Relaxed structures: TiTaO4

In TiTaO4, every Ti atom was replaced by Ru or Ir. Each began in the structure of TiTaO4, and the atoms and the lattice relaxed within its symmetry.

RuTaO4 (P2/c), spin-polarized, relaxed in PBEsol:
{"group": "P2/c", "cell": {"a": 4.58, "b": 5.718, "c": 5.023, "beta": 91.74}, "sites": [["O", "4g", 0.2404, 0.1236, 0.4193], ["O", "4g", 0.2699, 0.386, 0.9142], ["Ru", "2e", 0, 0.1348, 0.75], ["Ta", "2f", 0.5, 0.3388, 0.25]]}

IrTaO4 (P2/c), relaxed in PBEsol:
{"group": "P2/c", "cell": {"a": 4.418, "b": 5.767, "c": 5.177, "beta": 90.65}, "sites": [["Ir", "2e", 0, 0.1445, 0.75], ["O", "4g", 0.2324, 0.1181, 0.4155], ["O", "4g", 0.2695, 0.3906, 0.9218], ["Ta", "2f", 0.5, 0.3391, 0.25]]}
